Crystal record: K2FeO4 (Cmcm)

This crystal was derived from Na2FeO4 (Cmcm) by replacing Na by K.

The geometry is from PBEsol (VASP, 520 eV cutoff) under symmetry constraints. Single-point runs followed with the hybrid PBE0 (VASP) and mBJ (VASP). Values from the machine-learned potential PET-OMat-S follow a separate relaxation.

Computing times, on virtual CPUs of a shared Intel Xeon server
Method | k-points | One run
PBEsol (VASP) | 6×6×4 | 2.7 min on 12 CPUs
mBJ (VASP) | 6×6×4 | 41 min on 8 CPUs
PBE0 (VASP) | 3×3×2 | 24 min on 16 CPUs
PET-OMat-S | n/a | under 1 s on 1 CPU
One run is the wall time to compute the 14-atom cell from scratch, at fixed geometry with those k-points, plus any analysis of its bands, orbitals and charges, which differs between methods.

Bulk K2FeO4 was computed with parallel spins. At its relaxed geometry under PBEsol, one antiparallel start ends within 15 meV per magnetic atom, so the true order is left open.

Band gap (eV): PBEsol gives 0.80, PBE0 gives 3.90, mBJ gives 2.46
Formation energy (eV/atom): PBEsol gives −1.454
Spin moment per atom (μB): PBEsol gives 0.29, PBE0 gives 0.29, mBJ gives 0.29
Volume per atom (Å³): PBEsol gives 17.54, PET-OMat-S gives 18.66
Bulk modulus (GPa): PET-OMat-S gives 26

In PBEsol the valence edge is mainly O p and Fe d; the conduction edge is mainly Fe d and O p.

At 0 K, PET-OMat-S finds a vibration that is very soft or unstable.

The crystal is orthorhombic (Cmcm). Its primitive cell in fractional coordinates:
a, b, c = 5.871, 5.871, 8.07 Å; α, β, γ = 90°, 90°, 118.05°
O 0.7573 0.2427 0.4163
O 0.2427 0.7573 0.9163
O 0.2427 0.7573 0.5837
O 0.7573 0.2427 0.0837
O 0.1712 0.2754 0.25
O 0.8288 0.7246 0.75
O 0.7246 0.8288 0.25
O 0.2754 0.1712 0.75
K 0.5 0.5 0.5
K 0.5 0.5 0
K 0.811 0.189 0.75
K 0.189 0.811 0.25
Fe 0.8518 0.1482 0.25
Fe 0.1482 0.8518 0.75

Fe has 4 O at 1.65 to 1.66 Å.